Relaxed structures: TaNi2Te2

Sheets with different numbers of (001) layers were taken from layered TaNi2Te2, stacked as in the bulk. Each sheet stands free in vacuum, and its atoms and in-plane lattice relaxed.

TaNi2Te2 (Pnma), relaxed in r2SCAN+D3(BJ):
{"group": "Pnma", "cell": {"a": 6.408, "b": 3.557, "c": 17.159}, "sites": [["Ni", "4c", 0.0996, 0.25, 0.8154], ["Ni", "4c", 0.2096, 0.25, 0.6827], ["Ta", "4c", 0.0967, 0.25, 0.2764], ["Te", "4c", 0.0928, 0.25, 0.107], ["Te", "4c", 0.097, 0.75, 0.4074]]}

TaNi2Te2 (Pnma), relaxed in rVV10:
{"group": "Pnma", "cell": {"a": 6.551, "b": 3.591, "c": 17.464}, "sites": [["Ni", "4c", 0.0999, 0.25, 0.8154], ["Ni", "4c", 0.2098, 0.25, 0.6829], ["Ta", "4c", 0.0963, 0.25, 0.2752], ["Te", "4c", 0.0927, 0.25, 0.1048], ["Te", "4c", 0.0967, 0.75, 0.4075]]}

TaNi2Te2 (Pnma), relaxed in r2SCAN+rVV10:
{"group": "Pnma", "cell": {"a": 6.415, "b": 3.557, "c": 17.349}, "sites": [["Ni", "4c", 0.0994, 0.25, 0.8148], ["Ni", "4c", 0.2095, 0.25, 0.6836], ["Ta", "4c", 0.0966, 0.25, 0.276], ["Te", "4c", 0.0933, 0.25, 0.1083], ["Te", "4c", 0.0969, 0.75, 0.4059]]}

A sheet of TaNi2Te2 (Pnma), 1 layer, relaxed in r2SCAN+D3(BJ):
10
Lattice="6.4216 0 0 0 3.5301 0 0 0 18.4991" pbc="T T F"
Te 3.803 2.648 6.53
Te 0.592 0.883 6.778
Ni 1.847 2.648 8.11
Ni 5.759 2.648 8.11
Ta 3.803 0.883 8.801
Ta 0.592 0.883 9.698
Ni 2.548 2.648 10.389
Ni 5.057 2.648 10.389
Te 3.803 0.883 11.721
Te 0.592 2.648 11.969

A sheet of TaNi2Te2 (Pnma), 1 layer, relaxed in rVV10:
10
Lattice="6.5504 0 0 0 3.5607 0 0 0 18.4991" pbc="T T F"
Te 3.879 2.671 6.479
Te 0.604 0.89 6.699
Ni 1.884 2.671 8.092
Ni 5.874 2.671 8.092
Ta 3.879 0.89 8.807
Ta 0.604 0.89 9.692
Ni 2.599 2.671 10.407
Ni 5.159 2.671 10.407
Te 3.879 0.89 11.8
Te 0.604 2.671 12.02

A sheet of TaNi2Te2 (Pnma), 1 layer, relaxed in r2SCAN+rVV10:
10
Lattice="6.4205 0 0 0 3.5325 0 0 0 18.4991" pbc="T T F"
Te 3.802 2.649 6.531
Te 0.592 0.883 6.779
Ni 1.846 2.649 8.111
Ni 5.758 2.649 8.111
Ta 3.802 0.883 8.801
Ta 0.592 0.883 9.698
Ni 2.548 2.649 10.388
Ni 5.056 2.649 10.388
Te 3.802 0.883 11.72
Te 0.592 2.649 11.968

A sheet of TaNi2Te2 (Pnma), 2 layers, relaxed in r2SCAN+D3(BJ):
20
Lattice="6.4146 0 0 0 3.5428 0 0 0 27.2267" pbc="T T F"
Te 3.821 2.657 6.584
Te 0.61 0.886 6.84
Ni 1.866 2.657 8.16
Ni 5.772 2.657 8.171
Ta 3.824 0.886 8.848
Ta 0.617 0.886 9.749
Ni 2.571 2.657 10.435
Ni 5.072 2.657 10.454
Te 3.807 0.886 11.766
Te 0.622 2.657 12.006
Te 5.793 0.886 15.22
Te 2.607 2.657 15.461
Ni 1.342 0.886 16.773
Ni 3.844 0.886 16.792
Ta 5.798 2.657 17.478
Ta 2.591 2.657 18.378
Ni 0.643 0.886 19.056
Ni 4.549 0.886 19.067
Te 5.805 2.657 20.387
Te 2.594 0.886 20.643

A sheet of TaNi2Te2 (Pnma), 2 layers, relaxed in rVV10:
20
Lattice="6.5536 0 0 0 3.5718 0 0 0 27.2267" pbc="T T F"
Te 3.895 2.679 6.455
Te 0.615 0.893 6.678
Ni 1.898 2.679 8.061
Ni 5.889 2.679 8.071
Ta 3.898 0.893 8.779
Ta 0.622 0.893 9.659
Ni 2.619 2.679 10.372
Ni 5.174 2.679 10.39
Te 3.884 0.893 11.771
Te 0.628 2.679 11.977
Te 5.926 0.893 15.25
Te 2.67 2.679 15.456
Ni 1.38 0.893 16.837
Ni 3.935 0.893 16.855
Ta 5.932 2.679 17.567
Ta 2.655 2.679 18.448
Ni 0.664 0.893 19.155
Ni 4.656 0.893 19.166
Te 5.939 2.679 20.549
Te 2.659 0.893 20.772

A sheet of TaNi2Te2 (Pnma), 2 layers, relaxed in r2SCAN+rVV10:
20
Lattice="6.4184 0 0 0 3.5445 0 0 0 27.2267" pbc="T T F"
Te 3.826 2.658 6.546
Te 0.613 0.886 6.799
Ni 1.869 2.658 8.12
Ni 5.779 2.658 8.13
Ta 3.828 0.886 8.81
Ta 0.619 0.886 9.707
Ni 2.575 2.658 10.394
Ni 5.077 2.658 10.411
Te 3.814 0.886 11.729
Te 0.624 2.658 11.969
Te 5.795 0.886 15.258
Te 2.604 2.658 15.498
Ni 1.341 0.886 16.816
Ni 3.843 0.886 16.833
Ta 5.799 2.658 17.519
Ta 2.59 2.658 18.417
Ni 0.639 0.886 19.096
Ni 4.55 0.886 19.106
Te 5.805 2.658 20.428
Te 2.593 0.886 20.681
